Relaxed structures: ZnS

In ZnS, one Zn atom in 18 was replaced by Be, Ti or W. All runs used one cell of 36 atoms, in which the atoms and the lattice relaxed.

Be substituting for Zn in ZnS (P63mc), 1 in 18, relaxed in HSE06:
{"group": "R3m", "cell": {"a": 11.431, "c": 18.733}, "sites": [["Be", "3a", 0, 0, 0.1112], ["S", "3a", 0, 0, 0.3201], ["S", "3a", 0, 0, 0.6529], ["S", "3a", 0, 0, 0.996], ["S", "9b", 0.1029, 0.2057, 0.1492], ["S", "9b", 0.1102, 0.5551, 0.1525], ["S", "9b", 0.1107, 0.2213, 0.8212], ["S", "18c", 0.0005, 0.3347, 0.9857], ["Zn", "3a", 0, 0, 0.4449], ["Zn", "3a", 0, 0, 0.7777], ["Zn", "9b", 0.1097, 0.2194, 0.2751], ["Zn", "9b", 0.1097, 0.2194, 0.947], ["Zn", "9b", 0.1109, 0.5555, 0.2775], ["Zn", "18c", 0.0032, 0.3359, 0.7778]]}

Be substituting for Zn in ZnS (P63mc), 1 in 18, relaxed in PBEsol:
{"group": "R3m", "cell": {"a": 11.283, "c": 18.529}, "sites": [["Be", "3a", 0, 0, 0.1112], ["S", "3a", 0, 0, 0.3202], ["S", "3a", 0, 0, 0.653], ["S", "3a", 0, 0, 0.9955], ["S", "9b", 0.1034, 0.2068, 0.1495], ["S", "9b", 0.1102, 0.5551, 0.1526], ["S", "9b", 0.1107, 0.2214, 0.8213], ["S", "18c", 0.0005, 0.3347, 0.9858], ["Zn", "3a", 0, 0, 0.4448], ["Zn", "3a", 0, 0, 0.7776], ["Zn", "9b", 0.1097, 0.2194, 0.9467], ["Zn", "9b", 0.1098, 0.2197, 0.2751], ["Zn", "9b", 0.1109, 0.5555, 0.2775], ["Zn", "18c", 0.0029, 0.3357, 0.7777]]}

Be substituting for Zn in ZnS (P63mc), 1 in 18, relaxed in r2SCAN:
{"group": "R3m", "cell": {"a": 11.355, "c": 18.642}, "sites": [["Be", "3a", 0, 0, 0.1112], ["S", "3a", 0, 0, 0.3202], ["S", "3a", 0, 0, 0.653], ["S", "3a", 0, 0, 0.9953], ["S", "9b", 0.1035, 0.207, 0.1496], ["S", "9b", 0.1103, 0.5552, 0.1526], ["S", "9b", 0.1107, 0.2214, 0.8212], ["S", "18c", 0.0004, 0.3346, 0.9858], ["Zn", "3a", 0, 0, 0.4447], ["Zn", "3a", 0, 0, 0.7776], ["Zn", "9b", 0.1097, 0.2195, 0.9466], ["Zn", "9b", 0.1098, 0.2197, 0.2752], ["Zn", "9b", 0.111, 0.5555, 0.2775], ["Zn", "18c", 0.0028, 0.3357, 0.7777]]}

Be substituting for Zn in ZnS (P63mc), 1 in 18, relaxed in r2SCAN+D3(BJ)-ATM:
{"group": "R3m", "cell": {"a": 11.311, "c": 18.577}, "sites": [["Be", "3a", 0, 0, 0.1112], ["S", "3a", 0, 0, 0.3202], ["S", "3a", 0, 0, 0.653], ["S", "3a", 0, 0, 0.9954], ["S", "9b", 0.1035, 0.2069, 0.1495], ["S", "9b", 0.1103, 0.5552, 0.1526], ["S", "9b", 0.1107, 0.2214, 0.8212], ["S", "18c", 0.0005, 0.3347, 0.9858], ["Zn", "3a", 0, 0, 0.4447], ["Zn", "3a", 0, 0, 0.7776], ["Zn", "9b", 0.1097, 0.2194, 0.9466], ["Zn", "9b", 0.1099, 0.2197, 0.2751], ["Zn", "9b", 0.1109, 0.5555, 0.2775], ["Zn", "18c", 0.0028, 0.3357, 0.7777]]}

Ti substituting for Zn in ZnS (P63mc), 1 in 18, spin-polarized, relaxed in HSE06:
{"group": "R3m", "cell": {"a": 11.549, "c": 18.888}, "sites": [["S", "3a", 0, 0, 0.3186], ["S", "3a", 0, 0, 0.6527], ["S", "3a", 0, 0, 0.9815], ["S", "9b", 0.1014, 0.5507, 0.8216], ["S", "9b", 0.1106, 0.5553, 0.4851], ["S", "9b", 0.1108, 0.2216, 0.4862], ["S", "18c", 0.001, 0.3341, 0.6531], ["Ti", "3a", 0, 0, 0.1128], ["Zn", "3a", 0, 0, 0.4439], ["Zn", "3a", 0, 0, 0.7778], ["Zn", "9b", 0.1087, 0.5543, 0.9458], ["Zn", "9b", 0.1103, 0.5551, 0.6097], ["Zn", "9b", 0.1111, 0.2221, 0.6112], ["Zn", "18c", 0.0005, 0.3354, 0.1111]]}

Ti substituting for Zn in ZnS (P63mc), 1 in 18, spin-polarized, relaxed in PBEsol:
{"group": "R3m", "cell": {"a": 11.387, "c": 18.661}, "sites": [["S", "3a", 0, 0, 0.3194], ["S", "3a", 0, 0, 0.6504], ["S", "3a", 0, 0, 0.9853], ["S", "9b", 0.1037, 0.5519, 0.4878], ["S", "9b", 0.1108, 0.2216, 0.1529], ["S", "9b", 0.1109, 0.5555, 0.1521], ["S", "18c", 0.001, 0.334, 0.3197], ["Ti", "3a", 0, 0, 0.7803], ["Zn", "3a", 0, 0, 0.1103], ["Zn", "3a", 0, 0, 0.4442], ["Zn", "9b", 0.1089, 0.5544, 0.6122], ["Zn", "9b", 0.1108, 0.5554, 0.2767], ["Zn", "9b", 0.111, 0.2221, 0.2776], ["Zn", "18c", 0, 0.3351, 0.7775]]}

Ti substituting for Zn in ZnS (P63mc), 1 in 18, spin-polarized, relaxed in r2SCAN:
{"group": "R3m", "cell": {"a": 11.466, "c": 18.786}, "sites": [["S", "3a", 0, 0, 0.3194], ["S", "3a", 0, 0, 0.6487], ["S", "3a", 0, 0, 0.9853], ["S", "9b", 0.1016, 0.5508, 0.4883], ["S", "9b", 0.1107, 0.5553, 0.1519], ["S", "9b", 0.1108, 0.2216, 0.1529], ["S", "18c", 0.001, 0.3341, 0.3198], ["Ti", "3a", 0, 0, 0.7798], ["Zn", "3a", 0, 0, 0.1104], ["Zn", "3a", 0, 0, 0.4443], ["Zn", "9b", 0.1086, 0.5543, 0.6125], ["Zn", "9b", 0.1104, 0.5552, 0.2764], ["Zn", "9b", 0.1111, 0.2221, 0.2777], ["Zn", "18c", 0.0003, 0.3353, 0.7776]]}

Ti substituting for Zn in ZnS (P63mc), 1 in 18, spin-polarized, relaxed in r2SCAN+D3(BJ)-ATM:
{"group": "R3m", "cell": {"a": 11.421, "c": 18.718}, "sites": [["S", "3a", 0, 0, 0.3194], ["S", "3a", 0, 0, 0.6487], ["S", "3a", 0, 0, 0.9853], ["S", "9b", 0.1014, 0.5507, 0.4883], ["S", "9b", 0.1107, 0.5553, 0.1519], ["S", "9b", 0.1108, 0.2216, 0.1529], ["S", "18c", 0.0011, 0.3341, 0.3198], ["Ti", "3a", 0, 0, 0.7799], ["Zn", "3a", 0, 0, 0.1104], ["Zn", "3a", 0, 0, 0.4443], ["Zn", "9b", 0.1086, 0.5543, 0.6125], ["Zn", "9b", 0.1104, 0.5552, 0.2763], ["Zn", "9b", 0.1111, 0.2221, 0.2777], ["Zn", "18c", 0.0003, 0.3353, 0.7776]]}

W substituting for Zn in ZnS (P63mc), 1 in 18, relaxed in HSE06:
{"group": "R3m", "cell": {"a": 11.52, "c": 18.861}, "sites": [["S", "3a", 0, 0, 0.3186], ["S", "3a", 0, 0, 0.6526], ["S", "3a", 0, 0, 0.987], ["S", "9b", 0.1106, 0.5553, 0.8197], ["S", "9b", 0.1108, 0.2216, 0.4862], ["S", "9b", 0.1111, 0.2221, 0.8191], ["S", "18c", 0.0007, 0.3338, 0.6528], ["W", "3a", 0, 0, 0.1137], ["Zn", "3a", 0, 0, 0.4437], ["Zn", "3a", 0, 0, 0.7775], ["Zn", "9b", 0.1094, 0.5547, 0.9451], ["Zn", "9b", 0.1108, 0.2217, 0.9439], ["Zn", "9b", 0.1111, 0.5555, 0.2779], ["Zn", "18c", 0, 0.3345, 0.111]]}

W substituting for Zn in ZnS (P63mc), 1 in 18, relaxed in PBEsol:
{"group": "R3m", "cell": {"a": 11.367, "c": 18.65}, "sites": [["S", "3a", 0, 0, 0.3192], ["S", "3a", 0, 0, 0.6554], ["S", "3a", 0, 0, 0.9853], ["S", "9b", 0.1108, 0.2215, 0.1529], ["S", "9b", 0.111, 0.2219, 0.8197], ["S", "9b", 0.111, 0.2219, 0.4859], ["S", "18c", 0.0009, 0.3339, 0.3195], ["W", "3a", 0, 0, 0.7813], ["Zn", "3a", 0, 0, 0.11], ["Zn", "3a", 0, 0, 0.4439], ["Zn", "9b", 0.1092, 0.5546, 0.6118], ["Zn", "9b", 0.1106, 0.2212, 0.6105], ["Zn", "9b", 0.1111, 0.2222, 0.2776], ["Zn", "18c", 0.0014, 0.3335, 0.1107]]}

W substituting for Zn in ZnS (P63mc), 1 in 18, relaxed in r2SCAN:
{"group": "R3m", "cell": {"a": 11.439, "c": 18.764}, "sites": [["S", "3a", 0, 0, 0.3186], ["S", "3a", 0, 0, 0.6527], ["S", "3a", 0, 0, 0.9874], ["S", "9b", 0.1103, 0.5552, 0.8199], ["S", "9b", 0.1107, 0.2215, 0.4863], ["S", "9b", 0.1111, 0.2221, 0.8191], ["S", "18c", 0.0008, 0.3339, 0.6529], ["W", "3a", 0, 0, 0.114], ["Zn", "3a", 0, 0, 0.4434], ["Zn", "3a", 0, 0, 0.7773], ["Zn", "9b", 0.1091, 0.5545, 0.9451], ["Zn", "9b", 0.1108, 0.2216, 0.9437], ["Zn", "9b", 0.1111, 0.5556, 0.2778], ["Zn", "18c", 0.0001, 0.3347, 0.1108]]}

W substituting for Zn in ZnS (P63mc), 1 in 18, relaxed in r2SCAN+D3(BJ)-ATM:
{"group": "R3m", "cell": {"a": 11.395, "c": 18.696}, "sites": [["S", "3a", 0, 0, 0.3194], ["S", "3a", 0, 0, 0.6539], ["S", "3a", 0, 0, 0.9852], ["S", "9b", 0.1099, 0.5549, 0.4866], ["S", "9b", 0.1107, 0.2215, 0.153], ["S", "9b", 0.1111, 0.2222, 0.4858], ["S", "18c", 0.0009, 0.3339, 0.3196], ["W", "3a", 0, 0, 0.7807], ["Zn", "3a", 0, 0, 0.11], ["Zn", "3a", 0, 0, 0.444], ["Zn", "9b", 0.109, 0.5545, 0.6118], ["Zn", "9b", 0.1108, 0.2216, 0.6103], ["Zn", "9b", 0.1111, 0.5556, 0.9444], ["Zn", "18c", 0.0001, 0.3348, 0.7775]]}
